Relaxed structures: InGaAl2N4

One point defect at a time was put into InGaAl2N4: Ga-on-N antisite; In-on-Al antisite; In vacancy. The perfect cell has 40 atoms. Its lattice was held, and the atoms relaxed.

InGaAl2N4 (I-42m), relaxed in HSE06 (our DFT code):
{"group": "I-42m", "cell": {"a": 4.561, "c": 9.042}, "sites": [["Al", "4d", 0, 0.5, 0.25], ["Ga", "2a", 0, 0, 0], ["In", "2b", 0, 0, 0.5], ["N", "8i", 0.2329, 0.2329, 0.8625]]}

InGaAl2N4 (I-42m), relaxed in vdW-DF3-opt2 (Quantum ESPRESSO):
{"group": "I-42m", "cell": {"a": 4.584, "c": 9.101}, "sites": [["Al", "4d", 0, 0.5, 0.25], ["Ga", "2a", 0, 0, 0], ["In", "2b", 0, 0, 0.5], ["N", "8i", 0.2327, 0.2327, 0.862]]}

A neutral Ga-on-N antisite in InGaAl2N4 (I-42m), 40-atom cell, relaxed in HSE06 (our DFT code):
40
Lattice="6.8408 -2.2803 -4.5208 -6.8408 2.2803 -4.5208 2.2803 6.8408 4.5208" pbc="T T T"
Ga 0.107 0.008 -8.46
N -1.126 1.095 -7.581
Al 2.36 -0.005 -6.68
Al 0.008 2.338 -6.685
N -3.306 1.137 -5.77
N 1.249 1.235 -5.75
N -1.197 3.421 -5.737
In 4.743 -0.056 -4.589
Ga -2.355 2.346 -4.603
In 0.09 4.711 -4.631
In 0.014 0.027 -4.523
Ga 2.314 2.282 -4.512
N 3.45 1.159 -3.386
N -1.307 1.293 -3.42
N 1.214 3.433 -3.375
N -1.19 5.779 -3.323
N -3.347 3.353 -3.246
N 3.422 5.633 -2.995
Al 2.491 -0.233 -2.51
Al -0.213 2.571 -2.468
Al 4.552 2.243 -2.291
Al -2.34 4.655 -2.287
Al 2.25 4.445 -2.156
Al -0.008 6.757 -2.191
Ga 0.676 0.708 -1.487
N -1.142 3.675 -1.264
N 3.408 3.299 -1.218
N 1.078 5.579 -1.197
N 5.692 5.592 -1.214
N -3.52 5.696 -1.235
Ga 4.561 4.437 -0.12
Ga -0.029 4.596 0.04
In -2.308 6.895 0.026
In 2.109 2.177 0.094
N 3.531 5.497 1.058
N 1.024 3.56 1.316
N -1.074 5.664 1.278
Al 2.336 4.612 2.22
Al 0.025 6.922 2.198
N 1.402 5.999 3.217

A neutral Ga-on-N antisite in InGaAl2N4 (I-42m), 40-atom cell, relaxed in PBEsol (our DFT code):
40
Lattice="6.8516 -2.2839 -4.5236 -6.8516 2.2839 -4.5236 2.2839 6.8516 4.5236" pbc="T T T"
Ga 0.105 -0.003 -8.477
N -1.124 1.094 -7.589
Al 2.361 -0.002 -6.684
Al 0.011 2.339 -6.689
N -3.307 1.144 -5.772
N 1.253 1.239 -5.751
N -1.199 3.423 -5.74
In 4.752 -0.058 -4.594
Ga -2.361 2.356 -4.604
In 0.092 4.719 -4.633
In 0.014 0.029 -4.52
Ga 2.319 2.285 -4.514
N 3.452 1.161 -3.387
N -1.311 1.302 -3.417
N 1.22 3.433 -3.375
N -1.194 5.791 -3.322
N -3.354 3.36 -3.249
N 3.428 5.641 -2.993
Al 2.499 -0.239 -2.52
Al -0.213 2.58 -2.47
Al 4.562 2.246 -2.294
Al -2.349 4.666 -2.29
Al 2.254 4.45 -2.153
Al -0.004 6.765 -2.191
Ga 0.684 0.708 -1.497
N -1.141 3.686 -1.263
N 3.418 3.302 -1.22
N 1.08 5.586 -1.194
N 5.694 5.6 -1.215
N -3.53 5.703 -1.233
Ga 4.568 4.44 -0.123
Ga -0.028 4.602 0.044
In -2.312 6.908 0.025
In 2.102 2.18 0.087
N 3.538 5.501 1.059
N 1.022 3.572 1.322
N -1.076 5.672 1.279
Al 2.337 4.621 2.225
Al 0.022 6.933 2.2
N 1.405 6.015 3.215

A neutral Ga-on-N antisite in InGaAl2N4 (I-42m), 40-atom cell, relaxed in r2SCAN (our DFT code):
40
Lattice="6.8458 -2.2819 -4.5305 -6.8458 2.2819 -4.5305 2.2819 6.8458 4.5305" pbc="T T T"
Ga 0.113 0.01 -8.488
N -1.12 1.09 -7.595
Al 2.359 -0.003 -6.692
Al 0.008 2.337 -6.697
N -3.304 1.142 -5.786
N 1.252 1.239 -5.76
N -1.201 3.419 -5.751
In 4.748 -0.058 -4.596
Ga -2.357 2.349 -4.611
In 0.092 4.714 -4.64
In 0.013 0.027 -4.527
Ga 2.318 2.285 -4.521
N 3.449 1.161 -3.387
N -1.312 1.299 -3.421
N 1.219 3.43 -3.375
N -3.353 3.355 -3.253
N -1.192 5.785 -3.325
N 3.422 5.643 -2.998
Al 2.489 -0.231 -2.513
Al -0.209 2.567 -2.47
Al 4.557 2.245 -2.296
Al -2.343 4.657 -2.293
Al 2.253 4.453 -2.16
Al -0.005 6.761 -2.195
Ga 0.685 0.711 -1.48
N -1.14 3.678 -1.272
N 3.418 3.31 -1.225
N 1.076 5.58 -1.199
N 5.692 5.595 -1.22
N -3.526 5.697 -1.243
Ga 4.568 4.442 -0.117
Ga -0.032 4.598 0.039
In -2.313 6.903 0.023
In 2.111 2.184 0.084
N 3.537 5.497 1.066
N 1.019 3.563 1.32
N -1.077 5.666 1.28
Al 2.334 4.611 2.221
Al 0.019 6.925 2.2
N 1.396 5.999 3.205

A neutral In-on-Al antisite in InGaAl2N4 (I-42m), 40-atom cell, relaxed in HSE06 (our DFT code):
{"group": "I-4", "cell": {"a": 10.198, "c": 9.042}, "sites": [["Al", "2d", 0, 0.5, 0.75], ["Al", "8g", 0.0996, 0.8038, 0.2502], ["Al", "8g", 0.1029, 0.8007, 0.7507], ["Ga", "2a", 0, 0, 0], ["Ga", "8g", 0.1003, 0.2965, 0.5047], ["In", "2b", 0, 0, 0.5], ["In", "2c", 0, 0.5, 0.25], ["In", "8g", 0.1005, 0.2972, 0.9942], ["N", "8g", 0.0452, 0.6689, 0.3764], ["N", "8g", 0.0468, 0.1406, 0.1356], ["N", "8g", 0.0499, 0.1588, 0.6409], ["N", "8g", 0.0616, 0.6464, 0.8613], ["N", "8g", 0.2376, 0.2565, 0.3608]]}

A neutral In-on-Al antisite in InGaAl2N4 (I-42m), 40-atom cell, relaxed in PBEsol (our DFT code):
{"group": "I-4", "cell": {"a": 10.214, "c": 9.047}, "sites": [["Al", "2d", 0, 0.5, 0.75], ["Al", "8g", 0.0996, 0.8038, 0.25], ["Al", "8g", 0.1029, 0.8006, 0.7507], ["Ga", "2a", 0, 0, 0], ["Ga", "8g", 0.1006, 0.2965, 0.5048], ["In", "2b", 0, 0, 0.5], ["In", "2c", 0, 0.5, 0.25], ["In", "8g", 0.1004, 0.2973, 0.9942], ["N", "8g", 0.0449, 0.6691, 0.3766], ["N", "8g", 0.0468, 0.1403, 0.1357], ["N", "8g", 0.05, 0.1591, 0.641], ["N", "8g", 0.062, 0.6464, 0.8611], ["N", "8g", 0.2373, 0.2567, 0.3608]]}

A neutral In-on-Al antisite in InGaAl2N4 (I-42m), 40-atom cell, relaxed in r2SCAN (our DFT code):
{"group": "I-4", "cell": {"a": 10.205, "c": 9.061}, "sites": [["Al", "2d", 0, 0.5, 0.75], ["Al", "8g", 0.0997, 0.804, 0.2501], ["Al", "8g", 0.103, 0.8006, 0.7507], ["Ga", "2a", 0, 0, 0], ["Ga", "8g", 0.1005, 0.2963, 0.5048], ["In", "2b", 0, 0, 0.5], ["In", "2c", 0, 0.5, 0.25], ["In", "8g", 0.1004, 0.2973, 0.9943], ["N", "8g", 0.0449, 0.6696, 0.3764], ["N", "8g", 0.0467, 0.1402, 0.136], ["N", "8g", 0.0499, 0.1592, 0.6413], ["N", "8g", 0.0621, 0.6463, 0.861], ["N", "8g", 0.2374, 0.2567, 0.3605]]}

A neutral In-on-Al antisite in InGaAl2N4 (I-42m), 40-atom cell, relaxed in vdW-DF3-opt2 (Quantum ESPRESSO):
{"group": "I-4", "cell": {"a": 10.249, "c": 9.101}, "sites": [["Al", "2d", 0, 0.5, 0.75], ["Al", "8g", 0.0996, 0.8039, 0.2499], ["Al", "8g", 0.1029, 0.8005, 0.7507], ["Ga", "2a", 0, 0, 0], ["Ga", "8g", 0.1005, 0.2964, 0.5047], ["In", "2b", 0, 0, 0.5], ["In", "2c", 0, 0.5, 0.25], ["In", "8g", 0.1003, 0.2973, 0.9944], ["N", "8g", 0.0451, 0.6693, 0.3763], ["N", "8g", 0.0469, 0.1405, 0.136], ["N", "8g", 0.0499, 0.1589, 0.6413], ["N", "8g", 0.0618, 0.6464, 0.8609], ["N", "8g", 0.2377, 0.2566, 0.3605]]}

A neutral In vacancy in InGaAl2N4 (I-42m), 40-atom cell, spin-polarized, relaxed in HSE06 (our DFT code):
{"group": "I-4", "cell": {"a": 10.198, "c": 9.042}, "sites": [["Al", "2a", 0, 0, 0], ["Al", "2b", 0, 0, 0.5], ["Al", "8g", 0.0966, 0.3001, 0.0012], ["Al", "8g", 0.103, 0.3012, 0.4998], ["Ga", "2d", 0, 0.5, 0.75], ["Ga", "8g", 0.0995, 0.7973, 0.247], ["In", "8g", 0.0992, 0.8006, 0.7483], ["N", "8g", 0.0398, 0.1528, 0.1127], ["N", "8g", 0.0471, 0.6404, 0.8863], ["N", "8g", 0.0549, 0.667, 0.3934], ["N", "8g", 0.0626, 0.1462, 0.6121], ["N", "8g", 0.2408, 0.7551, 0.1114]]}

A neutral In vacancy in InGaAl2N4 (I-42m), 40-atom cell, spin-polarized, relaxed in PBEsol (our DFT code):
{"group": "I-4", "cell": {"a": 10.214, "c": 9.047}, "sites": [["Al", "2c", 0, 0.5, 0.25], ["Al", "2d", 0, 0.5, 0.75], ["Al", "8g", 0.0973, 0.8007, 0.2515], ["Al", "8g", 0.1022, 0.8012, 0.7492], ["Ga", "2a", 0, 0, 0], ["Ga", "8g", 0.0992, 0.2965, 0.4975], ["In", "8g", 0.0994, 0.3005, 0.9988], ["N", "8g", 0.0394, 0.653, 0.3625], ["N", "8g", 0.0469, 0.14, 0.1366], ["N", "8g", 0.0552, 0.1679, 0.6437], ["N", "8g", 0.0627, 0.646, 0.8622], ["N", "8g", 0.2405, 0.255, 0.3615]]}

A neutral In vacancy in InGaAl2N4 (I-42m), 40-atom cell, spin-polarized, relaxed in r2SCAN (our DFT code):
{"group": "I-4", "cell": {"a": 10.205, "c": 9.061}, "sites": [["Al", "2c", 0, 0.5, 0.25], ["Al", "2d", 0, 0.5, 0.75], ["Al", "8g", 0.0968, 0.8003, 0.2515], ["Al", "8g", 0.1027, 0.8013, 0.7495], ["Ga", "2a", 0, 0, 0], ["Ga", "8g", 0.0994, 0.2969, 0.4971], ["In", "8g", 0.0992, 0.3006, 0.9985], ["N", "8g", 0.0393, 0.6529, 0.3623], ["N", "8g", 0.0469, 0.1399, 0.1369], ["N", "8g", 0.055, 0.1675, 0.6435], ["N", "8g", 0.063, 0.6461, 0.8617], ["N", "8g", 0.2405, 0.2552, 0.361]]}
